Relaxed structures: AlBNP

In AlBNP, every P atom was replaced by As or Sb. Each began in the structure of AlBNP, and the atoms and the lattice relaxed within its symmetry.

AlBNP (Pmm2), relaxed in MS-B86bl (VASP):
{"group": "Pmm2", "cell": {"a": 2.805, "b": 3.369, "c": 4.768}, "sites": [["Al", "1a", 0, 0, 0.9149], ["B", "1d", 0.5, 0.5, 0.5453], ["N", "1b", 0, 0.5, 0.7246], ["P", "1c", 0.5, 0, 0.3152]]}

AlBNP (Pmm2), relaxed in HSE06 (our DFT code):
{"group": "Pmm2", "cell": {"a": 2.733, "b": 3.382, "c": 4.78}, "sites": [["Al", "1a", 0, 0, 0.9089], ["B", "1d", 0.5, 0.5, 0.5494], ["N", "1b", 0, 0.5, 0.724], ["P", "1c", 0.5, 0, 0.3177]]}

AlBNP (Pmm2), relaxed in HISS+SOC (our DFT code):
{"group": "Pmm2", "cell": {"a": 2.73, "b": 3.363, "c": 4.755}, "sites": [["Al", "1a", 0, 0, 0.9095], ["B", "1d", 0.5, 0.5, 0.5492], ["N", "1b", 0, 0.5, 0.7244], ["P", "1c", 0.5, 0, 0.3169]]}

AlBNAs (Pmm2), unstable to distortion according to a learned potential, relaxed in r2SCAN (our DFT code):
{"group": "Pmm2", "cell": {"a": 2.73, "b": 3.531, "c": 5.041}, "sites": [["Al", "1a", 0, 0, 0.8881], ["As", "1c", 0.5, 0, 0.3185], ["B", "1d", 0.5, 0.5, 0.5676], ["N", "1b", 0, 0.5, 0.7258]]}

AlBNAs (Pmm2), unstable to distortion according to a learned potential, relaxed in MS-B86bl (VASP):
{"group": "Pmm2", "cell": {"a": 2.729, "b": 3.574, "c": 5.038}, "sites": [["Al", "1a", 0, 0, 0.8844], ["As", "1c", 0.5, 0, 0.3217], ["B", "1d", 0.5, 0.5, 0.5668], ["N", "1b", 0, 0.5, 0.7271]]}

AlBNAs (Pmm2), unstable to distortion according to a learned potential, relaxed in HSE06 (our DFT code):
{"group": "Pmm2", "cell": {"a": 2.709, "b": 3.562, "c": 5.002}, "sites": [["Al", "1a", 0, 0, 0.8826], ["As", "1c", 0.5, 0, 0.322], ["B", "1d", 0.5, 0.5, 0.5684], ["N", "1b", 0, 0.5, 0.727]]}

AlBNAs (Pmm2), unstable to distortion according to a learned potential, relaxed in HISS+SOC (our DFT code):
{"group": "Pmm2", "cell": {"a": 2.767, "b": 3.467, "c": 4.914}, "sites": [["Al", "1a", 0, 0, 0.8951], ["As", "1c", 0.5, 0, 0.3155], ["B", "1d", 0.5, 0.5, 0.5628], ["N", "1b", 0, 0.5, 0.7265]]}

AlBNAs (Pmm2), unstable to distortion according to a learned potential, relaxed in LDA (CP2K):
{"group": "Pmm2", "cell": {"a": 2.699, "b": 3.511, "c": 4.988}, "sites": [["Al", "1a", 0, 0, 0.8878], ["As", "1c", 0.5, 0, 0.3203], ["B", "1d", 0.5, 0.5, 0.5668], ["N", "1b", 0, 0.5, 0.7251]]}

AlBNSb (Pmm2), unstable to distortion according to a learned potential, relaxed in r2SCAN (our DFT code):
{"group": "Pmm2", "cell": {"a": 2.769, "b": 3.78, "c": 5.54}, "sites": [["Al", "1a", 0, 0, 0.8505], ["B", "1d", 0.5, 0.5, 0.5966], ["N", "1b", 0, 0.5, 0.7301], ["Sb", "1c", 0.5, 0, 0.3227]]}

AlBNSb (Pmm2), unstable to distortion according to a learned potential, relaxed in MS-B86bl (VASP):
{"group": "Pmm2", "cell": {"a": 2.772, "b": 3.821, "c": 5.537}, "sites": [["Al", "1a", 0, 0, 0.8473], ["B", "1d", 0.5, 0.5, 0.5958], ["N", "1b", 0, 0.5, 0.7312], ["Sb", "1c", 0.5, 0, 0.3256]]}

AlBNSb (Pmm2), unstable to distortion according to a learned potential, relaxed in HSE06 (our DFT code):
{"group": "Pmm2", "cell": {"a": 2.771, "b": 3.767, "c": 5.471}, "sites": [["Al", "1a", 0, 0, 0.8515], ["B", "1d", 0.5, 0.5, 0.5944], ["N", "1b", 0, 0.5, 0.7306], ["Sb", "1c", 0.5, 0, 0.3236]]}

AlBNSb (Pmm2), unstable to distortion according to a learned potential, relaxed in HISS+SOC (our DFT code):
{"group": "Pmm2", "cell": {"a": 2.763, "b": 3.747, "c": 5.432}, "sites": [["Al", "1a", 0, 0, 0.8519], ["B", "1d", 0.5, 0.5, 0.5938], ["N", "1b", 0, 0.5, 0.7308], ["Sb", "1c", 0.5, 0, 0.3235]]}

AlBNSb (Pmm2), unstable to distortion according to a learned potential, relaxed in LDA (CP2K):
{"group": "Pmm2", "cell": {"a": 2.75, "b": 3.733, "c": 5.483}, "sites": [["Al", "1a", 0, 0, 0.8537], ["B", "1d", 0.5, 0.5, 0.5942], ["N", "1b", 0, 0.5, 0.7286], ["Sb", "1c", 0.5, 0, 0.3235]]}

AlBNAs (Pmm2), held on the lattice of AlBNP, relaxed in r2SCAN (our DFT code):
{"group": "Pmm2", "cell": {"a": 2.797, "b": 3.345, "c": 4.771}, "sites": [["Al", "1a", 0, 0, 0.9006], ["As", "1c", 0.5, 0, 0.3102], ["B", "1d", 0.5, 0.5, 0.5617], ["N", "1b", 0, 0.5, 0.7275]]}

AlBNAs (Pmm2), held on the lattice of AlBNP, relaxed in MS-B86bl (VASP):
{"group": "Pmm2", "cell": {"a": 2.805, "b": 3.368, "c": 4.768}, "sites": [["Al", "1a", 0, 0, 0.8979], ["As", "1c", 0.5, 0, 0.3122], ["B", "1d", 0.5, 0.5, 0.5616], ["N", "1b", 0, 0.5, 0.7284]]}

AlBNAs (Pmm2), held on the lattice of AlBNP, relaxed in HSE06 (our DFT code):
{"group": "Pmm2", "cell": {"a": 2.733, "b": 3.382, "c": 4.779}, "sites": [["Al", "1a", 0, 0, 0.8961], ["As", "1c", 0.5, 0, 0.3137], ["B", "1d", 0.5, 0.5, 0.562], ["N", "1b", 0, 0.5, 0.7282]]}

AlBNAs (Pmm2), held on the lattice of AlBNP, relaxed in HISS+SOC (our DFT code):
{"group": "Pmm2", "cell": {"a": 2.73, "b": 3.362, "c": 4.754}, "sites": [["Al", "1a", 0, 0, 0.897], ["As", "1c", 0.5, 0, 0.3131], ["B", "1d", 0.5, 0.5, 0.5614], ["N", "1b", 0, 0.5, 0.7284]]}

AlBNAs (Pmm2), held on the lattice of AlBNP, relaxed in LDA (CP2K):
{"group": "Pmm2", "cell": {"a": 2.75, "b": 3.324, "c": 4.742}, "sites": [["Al", "1a", 0, 0, 0.899], ["As", "1c", 0.5, 0, 0.3121], ["B", "1d", 0.5, 0.5, 0.5626], ["N", "1b", 0, 0.5, 0.7264]]}
